Relaxed structures: Hf2Zr2NbS10

One point defect at a time was put into Hf2Zr2NbS10: S vacancy (site 3 of 5); Zr vacancy; Hf vacancy. The perfect cell has 45 atoms. Its lattice was held, and the atoms relaxed.

Hf2Zr2NbS10 (P-3m1), relaxed in r2SCAN+D3(BJ):
{"group": "P-3m1", "cell": {"a": 3.598, "c": 29.274}, "sites": [["Hf", "2c", 0, 0, 0.1007], ["Nb", "1b", 0, 0, 0.5], ["S", "2d", "1/3", "2/3", 0.0512], ["S", "2d", "1/3", "2/3", 0.2517], ["S", "2d", "1/3", "2/3", 0.4513], ["S", "2d", "1/3", "2/3", 0.6476], ["S", "2d", "1/3", "2/3", 0.8497], ["Zr", "2c", 0, 0, 0.302]]}

Hf2Zr2NbS10 (P-3m1), relaxed in rVV10:
{"group": "P-3m1", "cell": {"a": 3.635, "c": 29.233}, "sites": [["Hf", "2c", 0, 0, 0.1005], ["Nb", "1b", 0, 0, 0.5], ["S", "2d", "1/3", "2/3", 0.1508], ["S", "2d", "1/3", "2/3", 0.3527], ["S", "2d", "1/3", "2/3", 0.5496], ["S", "2d", "1/3", "2/3", 0.7494], ["S", "2d", "1/3", "2/3", 0.9498], ["Zr", "2c", 0, 0, 0.3016]]}

A neutral S vacancy (site 3 of 5) in Hf2Zr2NbS10 (P-3m1), 45-atom cell, relaxed in r2SCAN+D3(BJ):
{"group": "P31m", "cell": {"a": 6.232, "c": 29.274}, "sites": [["Hf", "3c", 0, 0.3334, 0.8995], ["Hf", "3c", 0, 0.3833, 0.1038], ["Nb", "3c", 0, 0.3331, 0.4997], ["S", "1a", 0, 0, 0.251], ["S", "1a", 0, 0, 0.451], ["S", "1a", 0, 0, 0.6477], ["S", "1a", 0, 0, 0.8502], ["S", "2b", "1/3", "2/3", 0.0497], ["S", "2b", "1/3", "2/3", 0.2507], ["S", "2b", "1/3", "2/3", 0.451], ["S", "2b", "1/3", "2/3", 0.6477], ["S", "2b", "1/3", "2/3", 0.8502], ["S", "3c", 0, 0.6666, 0.5485], ["S", "3c", 0, 0.6667, 0.7485], ["S", "3c", 0, 0.6667, 0.3518], ["S", "3c", 0, 0.6672, 0.9494], ["S", "3c", 0, 0.6987, 0.1495], ["Zr", "3c", 0, "1/3", 0.698], ["Zr", "3c", 0, 0.3335, 0.3016]]}

A neutral S vacancy (site 3 of 5) in Hf2Zr2NbS10 (P-3m1), 45-atom cell, relaxed in rVV10:
{"group": "P31m", "cell": {"a": 6.296, "c": 29.233}, "sites": [["Hf", "3c", 0, 0.3333, 0.8997], ["Hf", "3c", 0, 0.3825, 0.1033], ["Nb", "3c", 0, 0.3333, 0.4998], ["S", "1a", 0, 0, 0.2501], ["S", "1a", 0, 0, 0.4502], ["S", "1a", 0, 0, 0.6474], ["S", "1a", 0, 0, 0.8496], ["S", "2b", "1/3", "2/3", 0.0485], ["S", "2b", "1/3", "2/3", 0.2497], ["S", "2b", "1/3", "2/3", 0.4502], ["S", "2b", "1/3", "2/3", 0.6474], ["S", "2b", "1/3", "2/3", 0.8497], ["S", "3c", 0, 0.6667, 0.5493], ["S", "3c", 0, 0.6667, 0.7496], ["S", "3c", 0, 0.6667, 0.3521], ["S", "3c", 0, 0.6674, 0.9504], ["S", "3c", 0, 0.6977, 0.1499], ["Zr", "3c", 0, 0.3333, 0.6984], ["Zr", "3c", 0, 0.3336, 0.3013]]}

A neutral Zr vacancy in Hf2Zr2NbS10 (P-3m1), 45-atom cell, relaxed in r2SCAN+D3(BJ):
44
Lattice="0 6.2315 0 -5.3967 -3.1158 0 0 0 29.2744" pbc="T T T"
S -3.59 -1.961 1.51
S -5.389 1.155 1.509
S -1.791 1.155 1.51
Hf -5.389 -3.002 2.959
Hf -3.591 0.114 2.959
Hf -1.792 3.23 2.959
S -5.39 -0.927 4.408
S -1.792 -0.927 4.408
S -3.591 2.189 4.408
S -1.881 0.961 7.379
S -3.679 4.077 7.379
S -0.081 4.076 7.379
Zr -0.082 6.149 8.85
Zr -3.68 -0.081 8.854
Zr -1.882 3.034 8.854
S -3.68 1.996 10.329
S -0.083 1.992 10.326
S -1.882 5.112 10.328
S -0.141 3.924 13.102
S -1.953 0.706 13.31
S -3.728 3.821 13.31
Nb -4.065 -0.387 14.622
Nb -1.619 2.735 14.622
Nb -0.145 5.841 14.695
S -3.719 1.69 15.983
S -1.964 4.804 15.999
S -0.149 1.605 16.201
S -0.167 3.614 18.683
S -3.596 3.728 19.319
S -1.318 0.527 19.702
Zr -3.729 0.127 20.223
Zr -1.496 3.033 20.602
S -3.908 2.644 21.101
S -1.616 -0.553 21.488
S -5.06 -0.424 22.15
S -3.48 -1.76 24.878
S -5.288 1.367 24.892
S -1.692 1.361 24.876
Hf -5.286 -2.793 26.328
Hf -3.486 0.321 26.332
Hf -1.688 3.436 26.338
S -5.285 -0.722 27.781
S -1.69 -0.717 27.782
S -3.489 2.395 27.782

A neutral Zr vacancy in Hf2Zr2NbS10 (P-3m1), 45-atom cell, relaxed in rVV10:
44
Lattice="0 6.2957 0 -5.4522 -3.1478 0 0 0 29.2326" pbc="T T T"
S -3.642 -1.981 1.476
S -1.825 1.167 1.476
S -0.007 4.314 1.475
Hf -3.643 0.115 2.945
Hf -0.008 0.115 2.945
Hf -1.826 3.263 2.945
S -1.826 -0.936 4.414
S -3.644 2.211 4.414
S -0.009 2.211 4.414
S -1.912 0.976 7.343
S -3.729 4.124 7.343
S -0.094 4.122 7.343
Zr -3.729 -0.077 8.835
Zr -1.913 3.07 8.835
Zr -0.095 6.217 8.83
S -3.731 2.021 10.327
S -0.095 2.017 10.324
S -1.913 5.168 10.324
S -0.122 3.967 13.105
S -1.952 0.753 13.21
S -3.755 3.878 13.3
Nb -4.028 -0.37 14.606
Nb -1.693 2.819 14.636
Nb -0.328 5.924 14.672
S -3.762 1.754 15.946
S -1.993 4.863 16.112
S -0.153 1.664 16.171
S -0.088 3.65 18.65
S -3.573 3.763 19.288
S -1.277 0.508 19.652
Zr -3.707 0.122 20.225
Zr -1.451 3.03 20.564
S -3.882 2.663 21.109
S -1.567 -0.584 21.479
S -5.07 -0.454 22.149
S -3.528 -1.798 24.819
S -5.356 1.363 24.832
S -1.724 1.355 24.813
Hf -5.354 -2.84 26.285
Hf -3.535 0.306 26.292
Hf -1.718 3.452 26.298
S -5.353 -0.749 27.759
S -1.721 -0.743 27.761
S -3.539 2.401 27.761

A neutral Hf vacancy in Hf2Zr2NbS10 (P-3m1), 45-atom cell, relaxed in r2SCAN+D3(BJ):
44
Lattice="0 6.2315 0 -5.3967 -3.1158 0 0 0 29.2744" pbc="T T T"
S -1.986 0.842 1.507
S -0.181 3.95 1.503
S -3.792 3.95 1.52
Hf -3.783 -0.2 2.964
Hf -1.984 2.915 2.96
Hf -0.187 6.031 2.958
S -3.782 1.878 4.41
S -0.185 1.878 4.41
S -1.981 4.994 4.408
S -1.818 0.96 7.373
S -3.617 4.076 7.372
S -0.019 4.076 7.372
Zr -3.615 -0.077 8.846
Zr -1.815 3.04 8.845
Zr -0.018 6.156 8.846
S -3.611 2.003 10.318
S -0.016 2 10.321
S -1.815 5.117 10.321
S -5.243 1.05 13.085
S -3.517 -2.03 13.288
S -1.706 1.11 13.292
Nb -3.527 0.073 14.619
Nb -1.578 3.468 14.639
Nb -0.082 6.028 14.635
S -5.358 -0.956 15.971
S -3.548 2.182 15.973
S -1.826 -0.895 16.176
S -3.462 -1.852 18.945
S -5.253 1.266 18.941
S -1.656 1.266 18.941
Zr -5.253 -2.889 20.423
Zr -3.454 0.227 20.414
Zr -1.656 3.342 20.411
S -5.258 -0.805 21.898
S -1.65 -0.808 21.881
S -3.452 2.3 21.892
S -3.219 -1.701 24.591
S -5.093 1.367 25.29
S -1.206 1.007 25.55
Hf -1.979 3.277 26.225
Hf -3.442 -0.17 26.412
S -4.218 2.099 27.083
S -0.33 1.736 27.343
S -2.207 4.805 28.048

A neutral Hf vacancy in Hf2Zr2NbS10 (P-3m1), 45-atom cell, relaxed in rVV10:
44
Lattice="0 6.2957 0 -5.4522 -3.1478 0 0 0 29.2326" pbc="T T T"
S -2.007 0.841 1.467
S -3.831 3.979 1.48
S -0.182 3.978 1.463
Hf -3.822 -0.213 2.944
Hf -2.004 2.933 2.942
Hf -0.19 6.081 2.935
S -3.821 1.886 4.409
S -0.187 1.886 4.409
S -2.001 5.033 4.408
S -1.859 0.967 7.329
S -3.675 4.115 7.329
S -0.041 4.115 7.328
Zr -3.674 -0.079 8.818
Zr -1.855 3.069 8.819
Zr -0.038 6.218 8.818
S -3.67 2.02 10.31
S -0.039 2.019 10.31
S -1.854 5.169 10.309
S -3.566 -2.043 13.136
S -5.33 1.067 13.102
S -1.728 1.153 13.305
Nb -1.72 3.512 14.575
Nb -0.018 6.179 14.592
Nb -3.647 -0.086 14.667
S -3.56 2.221 15.954
S -5.416 -0.915 16.051
S -1.787 -0.863 16.145
S -3.473 -1.869 18.919
S -5.284 1.284 18.915
S -1.649 1.282 18.916
Zr -5.282 -2.915 20.419
Zr -3.467 0.233 20.403
Zr -1.649 3.38 20.401
S -5.289 -0.809 21.907
S -1.644 -0.813 21.889
S -3.464 2.325 21.9
S -3.245 -1.735 24.541
S -5.14 1.389 25.251
S -1.21 1.023 25.486
Hf -1.991 3.308 26.206
Hf -3.463 -0.169 26.369
S -4.246 2.115 27.086
S -0.316 1.747 27.322
S -2.212 4.873 28.035
